Relaxed structures: MoO3

A uniaxial stress strained MoO3 along [100]. Positive strain is tensile. The atoms and the rest of the lattice relaxed, so that the only stress is the imposed one.

MoO3 (P21/m), -3% uniaxial strain along [100], relaxed in r2SCAN+rVV10 (VASP):
{"group": "P2_1/m", "cell": {"a": 3.785, "b": 3.707, "c": 7.117, "beta": 103.35}, "sites": [["Mo", "2e", 0.1497, 0.75, 0.212], ["O", "2e", 0.0555, 0.25, 0.1368], ["O", "2e", 0.2282, 0.75, 0.4531], ["O", "2e", 0.4074, 0.25, 0.8288]]}

MoO3 (P21/m), -3% uniaxial strain along [100], relaxed in rev-vdW-DF2 (VASP):
{"group": "P2_1/m", "cell": {"a": 3.785, "b": 3.725, "c": 7.365, "beta": 103.09}, "sites": [["Mo", "2e", 0.1422, 0.75, 0.2066], ["O", "2e", 0.0549, 0.25, 0.1342], ["O", "2e", 0.2228, 0.75, 0.4408], ["O", "2e", 0.4102, 0.25, 0.8337]]}

MoO3 (P21/m), -1.5% uniaxial strain along [100], relaxed in r2SCAN+rVV10 (VASP):
{"group": "P2_1/m", "cell": {"a": 3.844, "b": 3.695, "c": 7.079, "beta": 103.5}, "sites": [["Mo", "2e", 0.1585, 0.75, 0.2115], ["O", "2e", 0.0557, 0.25, 0.1348], ["O", "2e", 0.2286, 0.75, 0.4538], ["O", "2e", 0.4047, 0.25, 0.8248]]}

MoO3 (P21/m), -1.5% uniaxial strain along [100], relaxed in rev-vdW-DF2 (VASP):
{"group": "P2_1/m", "cell": {"a": 3.844, "b": 3.713, "c": 7.309, "beta": 103.24}, "sites": [["Mo", "2e", 0.1519, 0.75, 0.2066], ["O", "2e", 0.0549, 0.25, 0.1324], ["O", "2e", 0.2235, 0.75, 0.4425], ["O", "2e", 0.407, 0.25, 0.8291]]}

MoO3 (P21/m), +1.5% uniaxial strain along [100], relaxed in r2SCAN+rVV10 (VASP):
{"group": "P2_1/m", "cell": {"a": 3.961, "b": 3.679, "c": 6.999, "beta": 103.74}, "sites": [["Mo", "2e", 0.1732, 0.75, 0.2107], ["O", "2e", 0.0578, 0.25, 0.1324], ["O", "2e", 0.2292, 0.75, 0.4555], ["O", "2e", 0.403, 0.25, 0.8196]]}

MoO3 (P21/m), +1.5% uniaxial strain along [100], relaxed in rev-vdW-DF2 (VASP):
{"group": "P2_1/m", "cell": {"a": 3.961, "b": 3.695, "c": 7.213, "beta": 103.52}, "sites": [["Mo", "2e", 0.1676, 0.75, 0.2061], ["O", "2e", 0.0566, 0.25, 0.1299], ["O", "2e", 0.2247, 0.75, 0.445], ["O", "2e", 0.4047, 0.25, 0.8235]]}

MoO3 (P21/m), +3% uniaxial strain along [100], relaxed in r2SCAN+rVV10 (VASP):
{"group": "P2_1/m", "cell": {"a": 4.02, "b": 3.674, "c": 6.96, "beta": 103.87}, "sites": [["Mo", "2e", 0.1793, 0.75, 0.2101], ["O", "2e", 0.0593, 0.25, 0.1315], ["O", "2e", 0.2297, 0.75, 0.4562], ["O", "2e", 0.4034, 0.25, 0.8181]]}

MoO3 (P21/m), +3% uniaxial strain along [100], relaxed in rev-vdW-DF2 (VASP):
{"group": "P2_1/m", "cell": {"a": 4.019, "b": 3.69, "c": 7.165, "beta": 103.64}, "sites": [["Mo", "2e", 0.1739, 0.75, 0.2059], ["O", "2e", 0.0577, 0.25, 0.1292], ["O", "2e", 0.2252, 0.75, 0.4462], ["O", "2e", 0.4052, 0.25, 0.8217]]}

MoO3 (P21/m), +3% uniaxial strain along [100], other dimensions held, relaxed in r2SCAN+rVV10 (VASP):
{"group": "P2_1/m", "cell": {"a": 4.02, "b": 3.687, "c": 7.048, "beta": 104.02}, "sites": [["Mo", "2e", 0.1782, 0.75, 0.2078], ["O", "2e", 0.0598, 0.25, 0.1303], ["O", "2e", 0.2286, 0.75, 0.451], ["O", "2e", 0.4041, 0.25, 0.8194]]}

MoO3 (P21/m), +3% uniaxial strain along [100], other dimensions held, relaxed in rev-vdW-DF2 (VASP):
{"group": "P2_1/m", "cell": {"a": 4.019, "b": 3.703, "c": 7.276, "beta": 103.76}, "sites": [["Mo", "2e", 0.1725, 0.75, 0.2028], ["O", "2e", 0.0582, 0.25, 0.1276], ["O", "2e", 0.2236, 0.75, 0.4396], ["O", "2e", 0.4061, 0.25, 0.8238]]}
